Relaxed structures: Rb2In3

In Rb2In3, a fraction x of the In atoms was replaced by Al. Every composition used one cell of 10 atoms with 6 of these sites, and the atoms and the lattice relaxed.

Rb2In3 (I4/mmm), unstable to distortion according to a learned potential, relaxed in HSE06 (VASP):
{"group": "I4/mmm", "cell": {"a": 6.932, "c": 16.082}, "sites": [["In", "4e", 0, 0, 0.1457], ["In", "8i", 0, 0.2956, 0], ["Rb", "4d", 0, 0.5, 0.25], ["Rb", "4e", 0, 0, 0.3898]]}

Rb2In3 (I4/mmm), unstable to distortion according to a learned potential, relaxed in PBEsol (GPAW):
{"group": "I4/mmm", "cell": {"a": 6.838, "c": 15.654}, "sites": [["In", "4e", 0, 0, 0.1479], ["In", "8i", 0, 0.2959, 0], ["Rb", "4d", 0, 0.5, 0.25], ["Rb", "4e", 0, 0, 0.3898]]}

Rb2In3 (I4/mmm), unstable to distortion according to a learned potential, relaxed in r2SCAN (VASP):
{"group": "I4/mmm", "cell": {"a": 6.922, "c": 15.943}, "sites": [["In", "4e", 0, 0, 0.1467], ["In", "8i", 0, 0.2953, 0], ["Rb", "4d", 0, 0.5, 0.25], ["Rb", "4e", 0, 0, 0.3905]]}

Rb4AlIn5 (I4mm), unstable to distortion according to a learned potential, relaxed in PBEsol (GPAW):
{"group": "I4mm", "cell": {"a": 6.81, "c": 15.525}, "sites": [["Al", "2a", 0, 0, 0.8586], ["In", "2a", 0, 0, 0.147], ["In", "8d", 0, 0.2955, 0.997], ["Rb", "2a", 0, 0, 0.3902], ["Rb", "2a", 0, 0, 0.6131], ["Rb", "4b", 0, 0.5, 0.2517]]}

Rb4AlIn5 (I4mm), unstable to distortion according to a learned potential, relaxed in r2SCAN (VASP):
{"group": "I4mm", "cell": {"a": 6.885, "c": 15.805}, "sites": [["Al", "2a", 0, 0, 0.8603], ["In", "2a", 0, 0, 0.1458], ["In", "8d", 0, 0.2948, 0.9968], ["Rb", "2a", 0, 0, 0.3907], ["Rb", "2a", 0, 0, 0.6126], ["Rb", "4b", 0, 0.5, 0.2517]]}

Rb4Al3In3 (Imm2), relaxed in PBEsol (GPAW):
{"group": "Imm2", "cell": {"a": 6.725, "b": 15.437, "c": 6.595}, "sites": [["Al", "2a", 0, 0, 0.7161], ["Al", "4d", 0, 0.1381, 0.9929], ["In", "2a", 0, 0, 0.3089], ["In", "4c", 0.2067, 0.5, 0.4975], ["Rb", "4d", 0, 0.249, 0.4968], ["Rb", "4d", 0, 0.3876, 0.0003]]}

Rb4Al3In3 (Imm2), relaxed in r2SCAN (VASP):
{"group": "Imm2", "cell": {"a": 6.785, "b": 15.709, "c": 6.645}, "sites": [["Al", "2b", 0, 0.5, 0.718], ["Al", "4d", 0, 0.3639, 0.992], ["In", "2b", 0, 0.5, 0.3098], ["In", "4c", 0.2079, 0, 0.4977], ["Rb", "4d", 0, 0.1122, 0.0005], ["Rb", "4d", 0, 0.2509, 0.4958]]}

Rb4Al5In (Imm2), relaxed in PBEsol (GPAW):
{"group": "Imm2", "cell": {"a": 6.388, "b": 15.585, "c": 6.497}, "sites": [["Al", "2a", 0, 0, 0.2817], ["Al", "4c", 0.2062, 0.5, 0.5027], ["Al", "4d", 0, 0.1331, 0.0077], ["In", "2a", 0, 0, 0.6961], ["Rb", "4d", 0, 0.2511, 0.5032], ["Rb", "4d", 0, 0.3884, 0.9975]]}

Rb2Al3 (I4/mmm), relaxed in PBEsol (GPAW):
{"group": "I4/mmm", "cell": {"a": 6.346, "c": 15.674}, "sites": [["Al", "4e", 0, 0, 0.1306], ["Al", "8i", 0, 0.2921, 0], ["Rb", "4d", 0, 0.5, 0.25], ["Rb", "4e", 0, 0, 0.3891]]}

Rb2Al3 (I4/mmm), relaxed in r2SCAN (VASP):
{"group": "I4/mmm", "cell": {"a": 6.362, "c": 15.984}, "sites": [["Al", "4e", 0, 0, 0.1276], ["Al", "8i", 0, 0.2909, 0], ["Rb", "4d", 0, 0.5, 0.25], ["Rb", "4e", 0, 0, 0.3892]]}
